Relaxed structures: Ga2O3

A uniaxial stress strained Ga2O3 along [010]. Positive strain is tensile. The atoms and the rest of the lattice relaxed, so that the only stress is the imposed one.

Ga2O3 (C2/m), +1% uniaxial strain along [010], relaxed in PBEsol (VASP):
{"group": "C2/m", "cell": {"a": 12.216, "b": 3.081, "c": 5.815, "beta": 103.82}, "sites": [["Ga", "4i", 0.0902, 0, 0.7952], ["Ga", "4i", 0.1588, 0.5, 0.3136], ["O", "4i", 0.0043, 0.5, 0.7444], ["O", "4i", 0.1648, 0, 0.11], ["O", "4i", 0.1731, 0, 0.5626]]}

Ga2O3 (C2/m), +2% uniaxial strain along [010], relaxed in PBEsol (VASP):
{"group": "C2/m", "cell": {"a": 12.149, "b": 3.111, "c": 5.817, "beta": 103.93}, "sites": [["Ga", "4i", 0.09, 0, 0.7953], ["Ga", "4i", 0.1588, 0.5, 0.313], ["O", "4i", 0.0048, 0.5, 0.7448], ["O", "4i", 0.1645, 0, 0.1107], ["O", "4i", 0.1729, 0, 0.5624]]}

Ga2O3 (C2/m), +3% uniaxial strain along [010], relaxed in PBEsol (VASP):
{"group": "C2/m", "cell": {"a": 12.086, "b": 3.142, "c": 5.818, "beta": 104.04}, "sites": [["Ga", "4i", 0.0898, 0, 0.7953], ["Ga", "4i", 0.1588, 0.5, 0.3124], ["O", "4i", 0.0054, 0.5, 0.745], ["O", "4i", 0.164, 0, 0.1113], ["O", "4i", 0.1728, 0, 0.5623]]}

Ga2O3 (C2/m), +3% uniaxial strain along [010], other dimensions held, relaxed in PBEsol (VASP):
{"group": "C2/m", "cell": {"a": 12.282, "b": 3.142, "c": 5.814, "beta": 103.72}, "sites": [["Ga", "4i", 0.0882, 0, 0.7938], ["Ga", "4i", 0.1588, 0.5, 0.3129], ["O", "4i", 0.0044, 0.5, 0.743], ["O", "4i", 0.1615, 0, 0.1101], ["O", "4i", 0.1739, 0, 0.5649]]}
